Computed properties of Sr5EuMg2Ag4 (I4/mmm)

This crystal was derived from Ba3MgAg2 (P4/mmm) by replacing 83.3% of the Ba by Sr in an ordered pattern, then replacing Ba by Eu.

How was it computed?
The geometry is from PBEsol (our DFT code, 420 eV cutoff) under symmetry constraints. Single-point runs followed with LDA+U (VASP; U = 6 eV on Eu f). Values from the hybrid HSE06 (our DFT code) follow a separate relaxation.

Computing times, on virtual CPUs of a shared AMD EPYC server
Method | k-points | One run
PBEsol (our DFT code) | 6×6×6 | 1.8 min on 2 CPUs
LDA+U (VASP) | 6×6×6 | not given
r2SCAN (our DFT code) | 6×6×6 | 2.6 min on 2 CPUs
rMS-RPBEl (VASP) | 6×6×6 | not given
HSE06 (our DFT code) | 6×6×6 | 1.9 min on 16 CPUs
HISS (our DFT code) | 6×6×6 | 91 s on 16 CPUs
One run is the wall time to compute the 12-atom cell from scratch, at fixed geometry with those k-points, plus any analysis of its bands, orbitals and charges, which differs between methods.

PBEsol: Without U the 4f levels lie too near the Fermi level. HSE06: An open 4f shell can settle in one of several states, which need not be the lowest. LDA+U: An open 4f shell can settle in one of several states. HSE06 tends to make a metal's bands too wide and its moments too large, so a GGA is often nearer to measurement. Bulk Sr5EuMg2Ag4 was computed with parallel spins. At its relaxed geometry under PBEsol, the lower of two antiparallel starts ends within 15 meV per magnetic atom, so the true order is left open.

Where are the atoms?
data_Sr5EuMg2Ag4
_symmetry_space_group_name_H-M 'I4/mmm'
_symmetry_Int_Tables_number 139
_cell_length_a 5.457
_cell_length_b 5.457
_cell_length_c 24.175
_cell_angle_alpha 90
_cell_angle_beta 90
_cell_angle_gamma 90
loop_
_atom_site_label
_atom_site_fract_x
_atom_site_fract_y
_atom_site_fract_z
Mg1 0 0.5 0.25
Ag1 0 0.5 0.0753
Sr1 0 0 0
Eu1 0 0 0.5
Sr2 0 0 0.1548
Sr3 0 0 0.3462

What is known of its stability?
At 0 K, PBEsol finds no imaginary vibration at the zone centre.

What does the calculation predict?
Method | Formation energy (eV/atom) | Spin moment per atom (μB) | Volume per atom (Å³) | Bulk modulus (GPa)
PBEsol | −0.170 | 0.61 | 29.99 | 29
HSE06 | −0.156 | 0.64 | 32.86 | n/a
LDA+U | n/a | 0.61 | n/a | n/a

It has no band gap in PBEsol. It has none in HSE06 or HISS either.